Relaxed structures: TiNi2Al

In TiNi2Al, every Ni atom was replaced by Li or Ru. Each began in the structure of TiNi2Al, and the atoms and the lattice relaxed within its symmetry.

TiNi2Al (Fm-3m), relaxed in BLYP (Quantum ESPRESSO):
{"group": "Fm-3m", "cell": {"a": 5.956}, "sites": [["Al", "4a", 0, 0, 0], ["Ni", "8c", 0.25, 0.25, 0.25], ["Ti", "4b", 0, 0, 0.5]]}

TiLi2Al (Fm-3m), relaxed in BLYP (Quantum ESPRESSO):
{"group": "Fm-3m", "cell": {"a": 6.265}, "sites": [["Al", "4a", 0, 0, 0], ["Li", "8c", 0.25, 0.25, 0.25], ["Ti", "4b", 0, 0, 0.5]]}

TiRu2Al (Fm-3m), relaxed in BLYP (Quantum ESPRESSO):
{"group": "Fm-3m", "cell": {"a": 6.168}, "sites": [["Al", "4a", 0, 0, 0], ["Ru", "8c", 0.25, 0.25, 0.25], ["Ti", "4b", 0, 0, 0.5]]}

TiRu2Al (Fm-3m), held on the lattice of TiNi2Al, relaxed in BLYP (Quantum ESPRESSO):
{"group": "Fm-3m", "cell": {"a": 5.956}, "sites": [["Al", "4a", 0, 0, 0], ["Ru", "8c", 0.25, 0.25, 0.25], ["Ti", "4b", 0, 0, 0.5]]}
